Computed properties of Pt2CoNiSi4 (Pm)

This crystal was modelled from Pt2PdNiSi4 (Pm; itself made from PtSi by substitution) by replacing Pd by Co.

Structure relaxed by PBEsol in a DFT program. Relaxed separately: the machine-learned potential MACE-MPA-0.

Computing times, on virtual CPUs of a shared Intel Xeon (Granite Rapids) server
Method | k-points | One run
PBEsol | 6×10×6 | 2.5 min on 1 CPU
r2SCAN | 6×10×6 | 5 min on 2 CPUs
MACE-MPA-0 | n/a | under 1 s on 1 CPU
One run is the wall time to compute the 8-atom cell from scratch, at fixed geometry with those k-points, plus any analysis of its bands, orbitals and charges, which differs between methods.

The density of states is a broadened average over interpolated bands, and can be 20% or more from the value at the Fermi level itself. The properties listed below are for a state with no moment on Co or Ni.

data_Pt2CoNiSi4
_symmetry_space_group_name_H-M 'Pm'
_symmetry_Int_Tables_number 6
_cell_length_a 5.264
_cell_length_b 3.454
_cell_length_c 5.823
_cell_angle_alpha 90
_cell_angle_beta 90.52
_cell_angle_gamma 90
loop_
_atom_site_label
_atom_site_fract_x
_atom_site_fract_y
_atom_site_fract_z
Si1 0.6585 0 0.9104
Si2 0.3408 0.5 0.0805
Si3 0.2063 0 0.5839
Si4 0.7969 0.5 0.4214
Ni1 0.5059 0 0.3092
Co1 0.4938 0.5 0.6934
Pt1 0.0015 0 0.1984
Pt2 0.9962 0.5 0.8028

Property | Method and value
Formation energy (eV/atom) | PBEsol gives −0.698, MACE-MPA-0 gives −0.625
Volume per atom (Å³) | PBEsol gives 13.23, MACE-MPA-0 gives 13.55
Bulk modulus (GPa) | MACE-MPA-0 gives 184
Density of states at E_F (states/eV per atom) | PBEsol gives 0.29

It has no band gap in PBEsol.

At 0 K, MACE-MPA-0 finds no imaginary vibration in a supercell of 32 atoms.